Computed properties of Au3Cu3Ga (P63/m)

The starting structure is a calculated one from the Alexandria database (agm003543763).

The geometry is from r2SCAN (VASP, 500 eV cutoff) under symmetry constraints. Values from PBEsol (VASP) and the machine-learned potential PET-OMat-S follow a separate relaxation.

Computing times, on virtual CPUs of a shared Intel Xeon server
Method | k-points | One run
r2SCAN (VASP) | 5×5×7 | not given
r2SCAN (GPAW) | 5×5×7 | 7.8 min on 8 CPUs
PBEsol (VASP) | 5×5×7 | not given
rMS-RPBEl (VASP) | 5×5×7 | not given
PET-OMat-S | n/a | under 1 s on 1 CPU
One run is the wall time to compute the 14-atom cell from scratch, at fixed geometry with those k-points, plus any analysis of its bands, orbitals and charges, which differs between methods.

The density of states is a broadened average over interpolated bands, and can be 20% or more from the value at the Fermi level itself.

data_Au3Cu3Ga
_symmetry_space_group_name_H-M 'P63/m'
_symmetry_Int_Tables_number 176
_cell_length_a 7.252
_cell_length_b 7.252
_cell_length_c 4.528
_cell_angle_alpha 90
_cell_angle_beta 90
_cell_angle_gamma 120
loop_
_atom_site_label
_atom_site_fract_x
_atom_site_fract_y
_atom_site_fract_z
Cu1 0.1118 0.4872 0.25
Ga1 0.6667 0.3333 0.25
Au1 0.2636 0.2044 0.25

Property | r2SCAN | PBEsol | PET-OMat-S
Formation energy (eV/atom) | −0.075 | −0.090 | −0.081
Volume per atom (Å³) | 14.73 | 14.40 | 15.13
Bulk modulus (GPa) | n/a | 159 | 129
Density of states within 0.4 eV of E_F (states/eV per atom) | 0.28 | 0.29 | n/a
Highest phonon at Γ (cm⁻¹) | n/a | 194 | 179

It has no band gap in r2SCAN.

At 0 K, PBEsol finds no imaginary vibration at the zone centre.